Relaxed structures: Cs4Ag2PAs

In Cs4Ag2PAs, a fraction x of the Ag atoms was replaced by Au. Every composition used one cell of 8 atoms with 2 of these sites, and the atoms and the lattice relaxed.

Cs4Ag2PAs (Amm2), relaxed in r2SCAN (our DFT code):
{"group": "Amm2", "cell": {"a": 6.424, "b": 11.097, "c": 8.087}, "sites": [["Ag", "4c", 0.2569, 0, 0.6556], ["As", "2a", 0, 0, 0.416], ["Cs", "4d", 0, 0.169, 0.0025], ["Cs", "4e", 0.5, 0.171, 0.2941], ["P", "2b", 0.5, 0, 0.8878]]}

Cs4Ag2PAs (Amm2), relaxed in optB88-vdW (VASP):
{"group": "Amm2", "cell": {"a": 6.425, "b": 10.992, "c": 8.046}, "sites": [["Ag", "4c", 0.2566, 0, 0.6559], ["As", "2a", 0, 0, 0.4104], ["Cs", "4d", 0, 0.1704, 0.0034], ["Cs", "4e", 0.5, 0.1725, 0.2931], ["P", "2b", 0.5, 0, 0.8931]]}

Cs4Ag2PAs (Amm2), relaxed in MS1 (VASP):
{"group": "Amm2", "cell": {"a": 6.523, "b": 11.182, "c": 8.149}, "sites": [["Ag", "4c", 0.2596, 0, 0.6542], ["As", "2a", 0, 0, 0.424], ["Cs", "4d", 0, 0.1688, 0.0013], ["Cs", "4e", 0.5, 0.1715, 0.2946], ["P", "2b", 0.5, 0, 0.884]]}

Cs4Ag2PAs (Amm2), relaxed in rev-vdW-DF2 (CP2K):
{"group": "Amm2", "cell": {"a": 6.463, "b": 11.064, "c": 8.068}, "sites": [["Ag", "4c", 0.2571, 0, 0.6558], ["As", "2a", 0, 0, 0.4117], ["Cs", "4d", 0, 0.1701, 0.0029], ["Cs", "4e", 0.5, 0.1719, 0.2938], ["P", "2b", 0.5, 0, 0.8912]]}

Cs4AgAuPAs (Cm), relaxed in PBEsol (our DFT code):
{"group": "Cm", "cell": {"a": 7.857, "b": 10.888, "c": 6.356, "beta": 90.12}, "sites": [["Ag", "2a", 0.1554, 0.5, 0.7449], ["As", "2a", 0.4125, 0, 0.0024], ["Au", "2a", 0.1566, 0.5, 0.2565], ["Cs", "4b", 0.0002, 0.1698, 0.0012], ["Cs", "4b", 0.297, 0.1714, 0.4981], ["P", "2a", 0.389, 0.5, 0.4978]]}

Cs4AgAuPAs (Cm), relaxed in optB88-vdW (VASP):
{"group": "Cm", "cell": {"a": 7.92, "b": 10.965, "c": 6.523, "beta": 90.13}, "sites": [["Ag", "2a", 0.1555, 0.5, 0.7442], ["As", "2a", 0.4111, 0, 0.0019], ["Au", "2a", 0.1567, 0.5, 0.2571], ["Cs", "4b", 0.0006, 0.1708, 0.0014], ["Cs", "4b", 0.2962, 0.1726, 0.498], ["P", "2a", 0.3911, 0.5, 0.4979]]}

Cs4AgAuPAs (Cm), relaxed in MS1 (VASP):
{"group": "Cm", "cell": {"a": 7.983, "b": 11.158, "c": 6.656, "beta": 90.09}, "sites": [["Ag", "2a", 0.1537, 0.5, 0.7412], ["As", "2a", 0.4262, 0, 0.0036], ["Au", "2a", 0.1555, 0.5, 0.2593], ["Cs", "4b", 0.2979, 0.1716, 0.4977], ["Cs", "4b", 0.4981, 0.3308, 0.002], ["P", "2a", 0.3807, 0.5, 0.4967]]}

Cs4AgAuPAs (Cm), relaxed in rev-vdW-DF2 (CP2K):
{"group": "Cm", "cell": {"a": 7.934, "b": 11.039, "c": 6.548, "beta": 90.22}, "sites": [["Ag", "2a", 0.1553, 0.5, 0.7436], ["As", "2a", 0.4132, 0, 0.0033], ["Au", "2a", 0.1569, 0.5, 0.2579], ["Cs", "4b", 0.0001, 0.1706, 0.0011], ["Cs", "4b", 0.2969, 0.172, 0.4981], ["P", "2a", 0.3887, 0.5, 0.4968]]}

Cs4Au2PAs (Amm2), relaxed in MS1 (VASP):
{"group": "Amm2", "cell": {"a": 6.935, "b": 11.153, "c": 7.73}, "sites": [["As", "2a", 0, 0, 0.4311], ["Au", "4c", 0.2575, 0, 0.6556], ["Cs", "4d", 0, 0.1696, 0.9933], ["Cs", "4e", 0.5, 0.1715, 0.3025], ["P", "2b", 0.5, 0, 0.8742]]}

Cs4Au2PAs (Amm2), relaxed in rev-vdW-DF2 (CP2K):
{"group": "Amm2", "cell": {"a": 6.739, "b": 11.022, "c": 7.745}, "sites": [["As", "2a", 0, 0, 0.4167], ["Au", "4c", 0.2567, 0, 0.6568], ["Cs", "4d", 0, 0.1709, 0.9958], ["Cs", "4e", 0.5, 0.1719, 0.3012], ["P", "2b", 0.5, 0, 0.8839]]}
